Monoclinic K5BaCrAs4 from first principles

The starting structure is that of K5BaNbAs4 (Cc), with Nb replaced by Cr.

VASP relaxed the atoms and the lattice in PBE, with PBE PAW potentials (K_sv, Cr_pv, As, Ba_sv_GW), a 520 eV cutoff, Gaussian smearing of 0.1 eV and 3×3×3 k-points along the computed cell's own vectors. The spins are collinear and spin–orbit coupling is left out, so no moment has an orbital part. An atom's moment is the part within a sphere round it, so the atoms' moments needn't add up to the cell's. In a test, such moments on V to Ni lay typically 0.2 to 0.4 μB from measured ordered moments. In a test, a search of spin orders like the one below ended with antiparallel spins for three in four known antiferromagnets, and with parallel ones for seven in eight ferromagnets.

Computing times, on virtual CPUs of a shared Intel Xeon server
Method | k-points | Work | Runs | Total CPU time
PBE (VASP) | 3×3×3 | 1 cell of 22 atoms, relaxed | 3 | 3.4 h
A total includes any relaxation, mostly from another method's geometry, and further runs for band edges, spin states, other properties or references, whose cells and meshes can differ.

The PBE formation energy is against the pure elements, each relaxed by the same method, and has no fitted corrections. In a test on known compounds, such values lay typically 0.05 eV per atom from measured enthalpies, and over 0.18 in one case of ten. It doesn't show whether the crystal is stable against other compounds.

The crystal is monoclinic (Cc). Its 22-atom cell in JSON:
{"lattice_angstrom": [[5.13, -8.9949, -0.0167], [5.13, 8.9949, -0.0167], [-0.2001, 0.0, 8.0806]], "species": ["K", "K", "K", "K", "K", "K", "K", "K", "K", "K", "Cr", "Cr", "As", "As", "As", "As", "As", "As", "As", "As", "Ba", "Ba"], "fractional": [[0.5308, 0.4749, 0.6102], [0.9438, 0.4744, 0.6091], [0.4749, 0.5308, 0.1102], [0.4744, 0.9438, 0.1091], [0.1328, 0.8592, 0.7866], [0.7089, 0.8483, 0.8135], [0.1432, 0.2826, 0.7724], [0.8592, 0.1328, 0.2866], [0.2826, 0.1432, 0.2724], [0.8483, 0.7089, 0.3135], [0.332, 0.667, 0.5008], [0.667, 0.332, 0.0008], [0.3218, 0.6674, 0.7938], [0.6674, 0.3218, 0.2938], [0.7965, 0.2094, 0.9018], [0.4182, 0.2061, 0.8931], [0.7989, 0.5865, 0.9211], [0.2094, 0.7965, 0.4018], [0.5865, 0.7989, 0.4211], [0.2061, 0.4182, 0.3931], [0.5333, 0.064, 0.6049], [0.064, 0.5333, 0.1049]]}

Spin moments in μB, in the same order of atoms:
PBE: 0.00 0.00 0.00 0.00 0.00 0.00 0.00 0.00 0.00 0.00 1.40 1.40 −0.07 −0.07 −0.06 −0.08 −0.07 −0.06 −0.07 −0.08 0.00 0.00

Property | Method and value
Net spin moment of the 22-atom cell | PBE gives 2.00 μB
Formation energy | PBE gives −0.484 eV/atom
Volume | PBE gives 33.89 Å³ per atom

In PBE the state given has parallel spins, and no gap or one of under 0.1 eV. Its spins started with sizes of 3 μB on Cr. The crystal was first relaxed from a start with parallel spins, and one other pattern of signs was then tried at that geometry. The first state is the one given. The other had antiparallel spins that cancel, and lay 35 meV per atom of Cr above it. An order that wasn't tried may lie lower. The relaxation kept the symmetry of the atoms and their starting spins. Any distortions of under 0.02 Å were then averaged out.